Relaxed structures: InGa2P2As

In InGa2P2As, one P atom in 8 (next to 3 Ga and 1 In) was replaced by Ge or Se. All runs used one cell of 24 atoms, in which the atoms and the lattice relaxed.

Ge substituting for P (next to 3 Ga and 1 In) in InGa2P2As (P3m1), 1 in 8, relaxed in PBEsol (VASP):
{"group": "P3m1", "cell": {"a": 8.01, "c": 9.895}, "sites": [["As", "1b", "1/3", "2/3", 0.0872], ["As", "3d", 0.3371, 0.1686, 0.0836], ["Ga", "1b", "1/3", "2/3", 0.3347], ["Ga", "1c", "2/3", "1/3", 0.9925], ["Ga", "3d", 0.1671, 0.3342, 0.0014], ["Ga", "3d", 0.336, 0.168, 0.3325], ["Ge", "1a", 0, 0, 0.4063], ["In", "1a", 0, 0, 0.6658], ["In", "3d", 0.0024, 0.5012, 0.6635], ["P", "1c", "2/3", "1/3", 0.7569], ["P", "3d", 0.167, 0.334, 0.765], ["P", "3d", 0.5005, 0.001, 0.4061]]}

Se substituting for P (next to 3 Ga and 1 In) in InGa2P2As (P3m1), 1 in 8, relaxed in PBEsol (VASP):
{"group": "P3m1", "cell": {"a": 8.092, "c": 9.836}, "sites": [["As", "1b", "1/3", "2/3", 0.0839], ["As", "3d", 0.3337, 0.1669, 0.0807], ["Ga", "1b", "1/3", "2/3", 0.3333], ["Ga", "1c", "2/3", "1/3", 0.9995], ["Ga", "3d", 0.1676, 0.3352, 0.0022], ["Ga", "3d", 0.3559, 0.1779, 0.3285], ["In", "1a", 0, 0, 0.6807], ["In", "3d", 0.5009, 0.0018, 0.6657], ["P", "1c", "2/3", "1/3", 0.7601], ["P", "3d", 0.0007, 0.5004, 0.4065], ["P", "3d", 0.1686, 0.3373, 0.7618], ["Se", "1a", 0, 0, 0.4063]]}
